Relaxed structures from a DFT study of interstitial Li in MgO (Fm-3m)

They can include metastable forms, forms that only their symmetry keeps from distorting, and reference structures, such as a clean host or a free molecule. Many lattices were held, and may come from another functional.

A supercell with the defect (1 Li, 32 Mg and 32 O atoms, charge +1), relaxed in r2SCAN:
65
Lattice="0 8.3859 0 -8.3859 0 0 0 0 8.3859" pbc="T T T"
O -4.172 2.106 0.009
Mg -2.098 2.099 0.002
O -6.281 4.215 0.009
Mg -4.17 4.217 0.005
Mg -0.002 4.195 0.002
Mg -6.288 6.288 0.002
Mg -2.12 6.267 0.005
O -0.009 6.269 0.009
Mg -4.191 8.385 0.002
O -2.118 8.378 0.009
Mg -6.153 2.234 0.137
Mg -0.137 8.25 0.137
O -4.199 0.004 2.091
O -6.281 2.106 2.118
Mg -4.17 2.102 2.12
O -2.091 2.094 2.091
Mg -0.002 2.099 2.099
O -8.383 4.188 2.091
Mg -6.285 4.217 2.12
O -4.193 4.194 2.097
Mg -2.098 4.195 2.098
O -6.293 6.295 2.091
Mg -4.192 6.289 2.098
O -2.097 6.29 2.097
Mg -0.005 6.267 2.12
Mg -6.288 8.385 2.099
Mg -2.12 8.382 2.12
O -0.009 8.378 2.118
O -2.091 0.004 4.199
Mg -6.288 2.099 4.191
O -4.199 2.094 4.199
Mg -2.12 2.101 4.17
O -0.009 2.106 4.172
O -6.293 4.188 4.199
Mg -4.192 4.195 4.192
O -2.097 4.194 4.193
Mg -0.005 4.217 4.17
O -8.383 6.295 4.199
Mg -6.285 6.267 4.17
O -4.193 6.29 4.193
Mg -2.098 6.289 4.192
O -6.281 8.378 4.172
Mg -4.17 8.382 4.17
Mg -0.002 8.385 4.191
Mg -0.137 2.234 6.153
Mg -6.153 8.25 6.153
O -8.364 0.023 6.312
O -6.312 2.075 6.312
Mg -4.191 2.099 6.288
O -2.118 2.106 6.281
Mg -6.288 4.195 6.288
O -4.199 4.188 6.293
Mg -2.12 4.217 6.285
O -0.009 4.215 6.281
O -6.281 6.269 6.281
Mg -4.17 6.267 6.285
O -2.091 6.296 6.293
Mg -0.002 6.288 6.288
O -4.172 8.378 6.281
Mg -2.098 8.385 6.288
Li -7.338 1.049 7.338
O -6.312 0.023 8.364
O -8.364 2.075 8.364
O -2.091 4.188 8.383
O -4.199 6.295 8.383

A supercell with the defect (1 Li, 108 Mg and 108 O atoms, charge +1), relaxed in r2SCAN:
217
Lattice="0 12.5789 0 -12.5789 0 0 0 0 12.5789" pbc="T T T"
O -6.291 0.001 -0.001
O -8.362 2.108 0.011
Mg -6.278 2.1 0.004
O -4.192 2.096 0
Mg -2.11 2.099 0.003
O -10.472 4.217 0.011
Mg -8.352 4.227 0.004
O -6.284 4.197 0.001
Mg -4.195 4.197 0.003
Mg -0.003 4.207 0.003
Mg -10.479 6.301 0.004
O -8.382 6.295 0.001
Mg -6.283 6.296 0.002
O -4.192 6.289 0
Mg -2.1 6.292 0.003
O 0 6.288 0
O -10.483 8.387 -0.001
Mg -8.382 8.384 0.003
O -6.291 8.387 0
Mg -4.199 8.38 0.002
O -2.1 8.381 0.001
Mg -0.004 8.375 0.004
Mg -2.13 10.449 0.004
Mg -10.48 10.469 0.003
Mg -6.287 10.479 0.002
O -4.198 10.479 0.001
O -0.011 10.459 0.011
Mg -8.372 12.577 0.003
Mg -4.204 12.576 0.004
O -2.12 12.568 0.011
Mg -10.342 2.238 0.141
Mg -0.141 12.438 0.141
O -8.392 0.005 2.09
O -4.198 -0.001 2.1
O -10.472 2.108 2.12
Mg -8.352 2.101 2.13
O -6.284 2.098 2.1
Mg -4.195 2.099 2.1
O -2.09 2.092 2.091
Mg -0.003 2.099 2.11
O -12.574 4.187 2.091
Mg -10.478 4.227 2.131
O -8.384 4.195 2.099
Mg -6.282 4.199 2.103
O -4.19 4.192 2.096
Mg -2.098 4.195 2.099
O -10.482 6.295 2.1
Mg -8.38 6.297 2.103
O -6.288 6.291 2.097
Mg -4.193 6.29 2.099
O -2.096 6.287 2.096
Mg -0.003 6.292 2.1
Mg -10.48 8.384 2.1
O -8.387 8.389 2.096
Mg -6.289 8.386 2.099
O -4.194 8.385 2.097
Mg -2.102 8.379 2.102
O -0.001 8.381 2.1
Mg -0.004 10.449 2.13
O -10.488 10.489 2.09
Mg -8.384 10.481 2.098
O -6.293 10.484 2.096
Mg -4.2 10.477 2.102
O -2.099 10.481 2.099
Mg -10.48 12.577 2.11
Mg -6.287 12.577 2.1
Mg -2.13 12.575 2.131
O -0.011 12.568 2.12
O -10.483 0.001 4.192
O -6.291 0 4.192
O -2.1 -0.001 4.198
Mg -10.479 2.1 4.204
O -8.382 2.098 4.199
Mg -6.283 2.099 4.199
O -4.192 2.097 4.192
Mg -2.1 2.099 4.196
O 0 2.096 4.192
O -10.482 4.197 4.199
Mg -8.38 4.199 4.2
O -6.288 4.194 4.194
Mg -4.193 4.196 4.194
O -2.096 4.192 4.19
Mg -0.003 4.197 4.196
Mg -10.481 6.296 4.199
O -8.386 6.291 4.194
Mg -6.288 6.292 4.195
O -4.193 6.289 4.193
Mg -2.099 6.29 4.193
O 0 6.289 4.192
O -10.483 8.387 4.192
Mg -8.383 8.386 4.193
O -6.29 8.386 4.193
Mg -4.195 8.384 4.195
O -2.097 8.385 4.194
Mg -0.002 8.38 4.199
Mg -10.48 10.479 4.195
O -8.387 10.484 4.19
Mg -6.289 10.48 4.193
O -4.194 10.482 4.194
Mg -2.103 10.477 4.2
O -0.001 10.479 4.198
Mg -8.382 12.577 4.195
Mg -4.199 12.577 4.199
Mg -0.004 12.576 4.204
O -8.382 -0.001 6.284
O -4.192 0 6.291
O 0 0.001 6.291
O -10.483 2.096 6.291
Mg -8.382 2.099 6.287
O -6.291 2.097 6.291
Mg -4.199 2.098 6.283
O -2.1 2.098 6.284
Mg -0.004 2.1 6.278
Mg -10.48 4.197 6.287
O -8.387 4.192 6.293
Mg -6.289 4.196 6.289
O -4.194 4.194 6.289
Mg -2.102 4.199 6.283
O -0.001 4.197 6.284
O -10.483 6.289 6.291
Mg -8.383 6.29 6.289
O -6.29 6.289 6.29
Mg -4.195 6.291 6.288
O -2.097 6.291 6.289
Mg -0.002 6.296 6.283
Mg -10.481 8.38 6.283
O -8.386 8.385 6.288
Mg -6.288 8.384 6.288
O -4.193 8.386 6.29
Mg -2.099 8.386 6.289
O 0 8.387 6.291
O -10.482 10.479 6.284
Mg -8.38 10.477 6.283
O -6.289 10.482 6.288
Mg -4.193 10.48 6.289
O -2.096 10.483 6.292
Mg -0.003 10.479 6.287
Mg -10.479 12.575 6.278
Mg -6.283 12.577 6.283
Mg -2.1 12.576 6.287
O -6.284 -0.001 8.382
O -2.09 0.005 8.392
Mg -10.48 2.099 8.372
O -8.392 2.092 8.392
Mg -6.287 2.099 8.382
O -4.198 2.098 8.382
Mg -2.13 2.101 8.352
O -0.011 2.107 8.362
O -10.488 4.187 8.392
Mg -8.384 4.195 8.384
O -6.293 4.192 8.387
Mg -4.2 4.199 8.38
O -2.099 4.195 8.384
Mg -0.004 4.227 8.352
Mg -10.48 6.292 8.382
O -8.387 6.287 8.387
Mg -6.289 6.29 8.383
O -4.194 6.291 8.386
Mg -2.102 6.296 8.38
O -0.001 6.295 8.382
O -10.482 8.381 8.382
Mg -8.38 8.379 8.38
O -6.289 8.385 8.385
Mg -4.193 8.386 8.383
O -2.096 8.389 8.387
Mg -0.003 8.383 8.382
Mg -10.478 10.449 8.352
O -12.574 10.489 8.392
O -8.384 10.48 8.384
Mg -6.283 10.477 8.38
O -4.19 10.483 8.387
Mg -2.099 10.481 8.384
O -10.472 12.568 8.362
Mg -8.352 12.575 8.352
Mg -4.195 12.576 8.382
Mg -0.003 12.576 8.372
Mg -0.141 2.237 10.342
Mg -10.342 12.438 10.342
O -12.556 0.023 10.505
O -4.192 0.001 10.483
O -10.505 2.074 10.505
Mg -8.372 2.099 10.48
O -6.291 2.096 10.483
Mg -4.204 2.1 10.479
O -2.12 2.107 10.472
Mg -10.48 4.207 10.48
O -8.392 4.187 10.488
Mg -6.287 4.197 10.48
O -4.198 4.197 10.482
Mg -2.13 4.227 10.478
O -0.011 4.216 10.472
O -10.483 6.288 10.483
Mg -8.382 6.292 10.48
O -6.291 6.289 10.483
Mg -4.199 6.296 10.481
O -2.1 6.295 10.482
Mg -0.004 6.301 10.479
Mg -10.479 8.375 10.479
O -8.382 8.381 10.481
Mg -6.283 8.38 10.48
O -4.192 8.387 10.483
Mg -2.1 8.383 10.48
O 0 8.387 10.483
Mg -8.352 10.449 10.478
O -10.472 10.459 10.472
O -6.284 10.479 10.481
Mg -4.196 10.479 10.48
O -2.09 10.489 10.487
Mg -0.003 10.469 10.48
O -8.362 12.568 10.472
Mg -6.278 12.575 10.479
Mg -2.11 12.576 10.48
Li -11.531 1.048 11.531
O -10.505 0.023 12.556
O -12.556 2.074 12.556
O -2.09 4.187 12.574
O -8.392 10.489 12.574

A supercell with the defect (1 Li, 32 Mg and 32 O atoms, charge +1), relaxed in HSE06 with r2SCAN's correction to the forces for the k-mesh:
65
Lattice="0 8.3936 0 -8.3936 0 0 0 0 8.3936" pbc="T T T"
O -4.176 2.108 0.009
Mg -2.1 2.101 0.002
O -6.287 4.219 0.009
Mg -4.173 4.221 0.005
Mg -0.002 4.199 0.002
Mg -6.294 6.295 0.002
Mg -2.122 6.272 0.005
O -0.009 6.275 0.009
Mg -4.196 8.393 0.002
O -2.12 8.385 0.009
Mg -6.157 2.238 0.139
Mg -0.139 8.255 0.139
O -4.202 0.004 2.093
O -6.287 2.108 2.12
Mg -4.173 2.103 2.122
O -2.093 2.095 2.093
Mg -0.002 2.101 2.1
O -8.39 4.192 2.093
Mg -6.291 4.221 2.122
O -4.197 4.198 2.099
Mg -2.1 4.198 2.1
O -6.299 6.301 2.093
Mg -4.196 6.295 2.1
O -2.099 6.296 2.099
Mg -0.005 6.272 2.122
Mg -6.294 8.393 2.1
Mg -2.122 8.39 2.122
O -0.009 8.385 2.12
O -2.093 0.004 4.202
Mg -6.294 2.101 4.196
O -4.202 2.095 4.203
Mg -2.122 2.103 4.173
O -0.009 2.108 4.176
O -6.299 4.192 4.202
Mg -4.196 4.198 4.196
O -2.099 4.198 4.197
Mg -0.005 4.221 4.173
O -8.39 6.301 4.202
Mg -6.291 6.272 4.173
O -4.197 6.296 4.197
Mg -2.1 6.295 4.196
O -6.287 8.385 4.176
Mg -4.173 8.39 4.173
Mg -0.002 8.393 4.196
Mg -0.139 2.238 6.157
Mg -6.157 8.256 6.157
O -8.372 0.023 6.318
O -6.318 2.077 6.318
Mg -4.196 2.101 6.294
O -2.12 2.108 6.287
Mg -6.294 4.199 6.294
O -4.202 4.192 6.299
Mg -2.122 4.221 6.291
O -0.009 4.219 6.287
O -6.287 6.275 6.287
Mg -4.173 6.272 6.291
O -2.093 6.301 6.299
Mg -0.002 6.295 6.294
O -4.176 8.385 6.287
Mg -2.1 8.393 6.294
Li -7.345 1.05 7.345
O -6.318 0.023 8.372
O -8.372 2.077 8.372
O -2.093 4.192 8.39
O -4.202 6.301 8.39

A supercell with the defect (1 Li, 32 Mg and 32 O atoms, charge +1), relaxed in PBEsol with r2SCAN's correction to the forces for the k-mesh:
65
Lattice="0 8.4158 0 -8.4158 0 0 0 0 8.4158" pbc="T T T"
Mg -4.208 -0.001 0.002
O -4.185 2.113 0.009
Mg -2.104 2.106 0.002
O -6.303 4.232 0.009
Mg -4.184 4.233 0.005
Mg -0.001 4.209 0.002
Mg -6.311 6.312 0.002
Mg -2.128 6.288 0.005
O -0.009 6.289 0.009
O -2.127 8.407 0.009
Mg -6.171 2.246 0.141
Mg -0.142 8.275 0.142
Mg -6.311 -0.001 2.105
O -4.214 0.004 2.098
O -6.303 2.113 2.127
Mg -4.184 2.109 2.128
O -2.098 2.101 2.098
Mg -0.001 2.106 2.105
O -8.412 4.203 2.098
Mg -6.308 4.233 2.128
O -4.208 4.209 2.104
Mg -2.105 4.209 2.105
O -6.316 6.318 2.098
Mg -4.207 6.312 2.105
O -2.104 6.312 2.104
Mg -0.005 6.288 2.128
Mg -2.128 8.412 2.128
O -0.009 8.407 2.127
O -2.098 0.004 4.214
Mg -0.001 -0.001 4.208
Mg -6.311 2.106 4.208
O -4.214 2.101 4.214
Mg -2.128 2.109 4.184
O -0.009 2.113 4.185
O -6.316 4.203 4.214
Mg -4.207 4.209 4.207
O -2.104 4.209 4.208
Mg -0.005 4.233 4.184
O -8.412 6.318 4.214
Mg -6.308 6.288 4.184
O -4.208 6.312 4.208
Mg -2.105 6.312 4.207
O -6.303 8.408 4.185
Mg -4.184 8.412 4.184
Mg -0.141 2.246 6.171
Mg -6.171 8.275 6.171
O -8.393 0.023 6.334
Mg -2.105 -0.001 6.311
O -6.335 2.082 6.335
Mg -4.208 2.106 6.311
O -2.127 2.113 6.303
Mg -6.311 4.209 6.311
O -4.214 4.203 6.316
Mg -2.128 4.233 6.308
O -0.009 4.232 6.303
O -6.303 6.289 6.303
Mg -4.184 6.288 6.308
O -2.098 6.318 6.316
Mg -0.001 6.312 6.311
O -4.185 8.408 6.303
Li -7.364 1.053 7.364
O -6.334 0.023 8.393
O -8.393 2.082 8.394
O -2.098 4.203 8.412
O -4.214 6.318 8.412
